Computed properties of CsBS3 (P21/c)

This crystal was derived from CsBSe3 (P21/c) by replacing Se by S.

We optimised the atoms and lattice with plane-wave PBEsol in VASP, keeping the symmetry. We then ran the hybrid HSE06@PBE (GPAW) on the result. For comparison we relaxed it with the machine-learned potential MACE-MPA-0.

Computing times, on virtual CPUs of a shared server
Method | k-points | One run
PBEsol (VASP) | 3×2×4 | not given
rSCAN (GPAW) | 3×2×4 | 16 min on 6 CPUs
HSE06@PBE (GPAW) | 2×1×2 | 92 s on 4 CPUs
MACE-MPA-0 | n/a | under 1 s on 1 CPU
One run is the wall time to compute the 20-atom cell from scratch, at fixed geometry with those k-points, plus any analysis of its bands, orbitals and charges, which differs between methods.

The HSE06@PBE k-mesh misses a band edge, which was reached by a step of 0.12 eV along the PBEsol bands. The formation energy's elemental references include the S8 molecule.

The crystal is monoclinic (P21/c). Its primitive cell in extended XYZ format, in Å:
20
Lattice="0 7.3247 -0.0355 12.1451 0 0 0 -1.606 -5.5582" pbc="T T T"
B 8.886 0.777 -4.642
B 9.332 1.58 -1.863
B 2.813 4.139 -3.73
B 3.259 4.942 -0.951
S 8.26 -0.051 -1.912
S 8.459 2.964 -0.84
S 4.857 5.388 -1.888
S 1.215 4.585 -4.667
S 9.759 2.161 -3.619
S 9.957 -0.854 -4.691
S 3.686 2.755 -4.754
S 10.93 1.134 -0.927
S 2.386 3.558 -1.974
S 3.885 5.77 -3.682
S 2.188 6.573 -0.903
S 7.288 0.331 -3.706
Cs 7.044 4.138 -4.444
Cs 5.101 1.581 -1.15
Cs 0.971 0.778 -3.929
Cs 11.174 4.941 -1.664

Property | Method and value
Band gap (eV) | PBEsol gives 2.38, HSE06@PBE gives 3.59
Formation energy (eV/atom) | PBEsol gives −0.797, MACE-MPA-0 gives −0.765
Volume per atom (Å³) | PBEsol gives 24.76, MACE-MPA-0 gives 26.71
Bulk modulus (GPa) | MACE-MPA-0 gives 16

In PBEsol the gap is indirect; the valence edge is mainly S p; the conduction edge is mainly S p.

At 0 K, local-orbital PBE+D3(BJ) in the program CP2K finds no imaginary vibration at the zone centre.